Relaxed structures: GeSe2

In a sheet of GeSe2, one Ge atom in 12 was replaced by Zr or In. All runs used one cell of 36 atoms, in which the atoms and the in-plane lattice relaxed.

A sheet of GeSe2, relaxed in PBEsol (GPAW):
36
Lattice="0 12.367 0 -10.7101 -6.1835 0 0 0 16.0463" pbc="T T F"
Se -8.925 -5.153 6.521
Se -7.14 -2.061 6.521
Se -3.57 -2.061 6.521
Se -8.925 1.031 6.521
Se -5.355 1.031 6.521
Se -1.785 1.031 6.521
Se -7.14 4.122 6.521
Se -3.57 4.122 6.521
Se 0 4.122 6.521
Se -5.355 7.214 6.521
Se -1.785 7.214 6.521
Se 0 10.306 6.521
Ge -8.925 -3.092 8.023
Ge -5.355 -3.092 8.023
Ge -7.14 0 8.023
Ge -3.57 0 8.023
Ge 0 0 8.023
Ge -8.925 3.092 8.023
Ge -5.355 3.092 8.023
Ge -1.785 3.092 8.023
Ge -7.14 6.183 8.023
Ge -3.57 6.184 8.023
Ge 0 6.184 8.023
Ge -1.785 9.275 8.023
Se -7.14 -4.122 9.526
Se -8.925 -1.031 9.526
Se -5.355 -1.031 9.526
Se -1.785 -1.031 9.526
Se -7.14 2.061 9.526
Se -3.57 2.061 9.526
Se 0 2.061 9.526
Se -8.925 5.153 9.526
Se -5.355 5.153 9.526
Se -1.785 5.153 9.526
Se -3.57 8.245 9.526
Se 0 8.245 9.526

Zr substituting for Ge in a sheet of GeSe2, 1 in 12, relaxed in PBEsol (GPAW):
36
Lattice="0 12.3986 0 -10.7375 -6.1993 0 0 0 16.0463" pbc="T T F"
Se -7.151 -2.064 6.438
Se -8.948 1.024 6.438
Se -5.375 1.036 6.438
Se -3.586 4.136 6.438
Se -5.361 7.236 6.438
Se -1.789 7.223 6.438
Se 0 4.081 6.502
Se -7.202 4.157 6.502
Se -3.535 10.357 6.502
Se -1.716 0.99 6.628
Se -9.021 7.189 6.628
Se 0 10.416 6.628
Ge -7.158 -0.001 7.912
Ge -5.38 3.106 7.948
Ge -3.579 6.198 7.912
Ge 0 6.184 7.948
Ge -5.356 9.305 7.948
Ge -8.908 -3.092 7.986
Ge -3.606 0.028 7.986
Ge -8.959 3.06 7.986
Ge -1.828 3.107 7.986
Ge -7.131 6.228 7.986
Ge -1.777 9.26 7.986
Zr 0 12.398 8.577
Se -8.903 -0.998 9.456
Se -5.422 -1.014 9.456
Se -7.149 2.008 9.456
Se -3.624 2.091 9.492
Se -5.314 5.186 9.456
Se -1.834 5.201 9.456
Se -3.588 8.208 9.456
Se 0 8.213 9.492
Se -7.113 8.291 9.492
Se 0 2.304 9.722
Se -8.741 5.046 9.722
Se -1.995 11.245 9.722

Zr substituting for Ge in a sheet of GeSe2, 1 in 12, relaxed in LDA (SIESTA):
36
Lattice="0 12.436 0 -10.7699 -6.218 0 0 0 16.0463" pbc="T T F"
Se -7.172 -2.069 6.428
Se -8.974 1.026 6.428
Se -5.393 1.039 6.428
Se -3.597 4.149 6.428
Se -1.795 7.244 6.428
Se -5.376 7.257 6.428
Se 0 4.097 6.484
Se -7.22 4.168 6.484
Se -3.549 10.386 6.484
Se -1.719 0.992 6.604
Se -9.05 7.21 6.604
Se 0 10.45 6.604
Ge -7.179 -0.001 7.918
Ge -3.589 6.217 7.918
Ge -8.938 -3.104 7.985
Ge -3.612 0.028 7.985
Ge -8.988 3.074 7.985
Ge -5.395 3.114 7.954
Ge -1.831 3.114 7.985
Ge -7.156 6.246 7.985
Ge 0 6.205 7.954
Ge -5.374 9.332 7.954
Ge -1.781 9.292 7.985
Zr 0 12.435 8.548
Se -8.933 -1.002 9.477
Se -5.436 -1.019 9.477
Se -7.17 2.018 9.477
Se -3.629 2.094 9.512
Se -5.333 5.199 9.477
Se -1.836 5.216 9.477
Se -3.599 8.236 9.477
Se 0 8.244 9.512
Se -7.14 8.313 9.512
Se 0 2.282 9.725
Se -8.792 5.075 9.725
Se -1.977 11.293 9.725

In substituting for Ge in a sheet of GeSe2, 1 in 12, spin-polarized, relaxed in PBEsol (GPAW):
36
Lattice="0 12.4019 0 -10.7403 -6.2009 0 0 0 16.0463" pbc="T T F"
Se -8.815 -5.089 6.475
Se -7.149 -2.059 6.522
Se -3.59 -2.073 6.506
Se -8.949 1.02 6.522
Se -5.383 1.039 6.522
Se -1.925 1.112 6.475
Se -7.15 4.128 6.506
Se -3.592 4.142 6.522
Se 0 4.146 6.506
Se -5.357 7.24 6.522
Se -1.791 7.22 6.522
Se 0 10.179 6.475
Ge -8.943 -3.088 8.023
Ge -5.37 -3.1 8.023
Ge -7.16 0 8.023
Ge -3.595 0 8.023
In 0 0 8.023
Ge -8.943 3.088 8.023
Ge -5.37 3.1 8.023
Ge -1.797 3.113 8.023
Ge -7.146 6.201 8.023
Ge -3.58 6.201 8.023
Ge 0 6.201 8.023
Ge -1.797 9.289 8.023
Se -7.15 -4.128 9.541
Se -8.949 -1.02 9.524
Se -5.383 -1.039 9.524
Se -7.149 2.059 9.524
Se -3.59 2.073 9.541
Se -5.357 5.162 9.524
Se -1.791 5.181 9.524
Se -3.592 8.26 9.524
Se 0 8.256 9.541
Se -1.925 -1.112 9.571
Se 0 2.223 9.571
Se -8.815 5.089 9.571

In substituting for Ge in a sheet of GeSe2, 1 in 12, spin-polarized, relaxed in LDA (SIESTA):
36
Lattice="0 12.4421 0 -10.7751 -6.221 0 0 0 16.0463" pbc="T T F"
Se -8.861 -5.116 6.462
Se -7.174 -2.066 6.506
Se -3.601 -2.079 6.49
Se -8.977 1.025 6.506
Se -5.398 1.041 6.506
Se -1.914 1.105 6.462
Se -7.175 4.142 6.49
Se -3.601 4.155 6.506
Se 0 4.158 6.49
Se -1.798 7.246 6.506
Se -5.377 7.262 6.506
Se 0 10.232 6.462
Ge -8.974 -3.102 8.023
Ge -5.388 -3.111 8.023
Ge -7.183 0 8.023
Ge -3.601 0 8.023
In 0 0 8.023
Ge -8.974 3.102 8.023
Ge -5.388 3.111 8.023
Ge -1.801 3.119 8.023
Ge -7.174 6.221 8.023
Ge -3.592 6.221 8.023
Ge 0 6.221 8.023
Ge -1.801 9.323 8.023
Se -8.977 -1.025 9.54
Se -5.398 -1.041 9.54
Se -7.174 2.066 9.54
Se -5.377 5.18 9.54
Se -1.798 5.196 9.54
Se -3.601 8.287 9.54
Se -7.175 -4.142 9.557
Se -1.914 -1.105 9.584
Se -3.601 2.079 9.557
Se 0 2.21 9.584
Se -8.861 5.116 9.584
Se 0 8.284 9.557
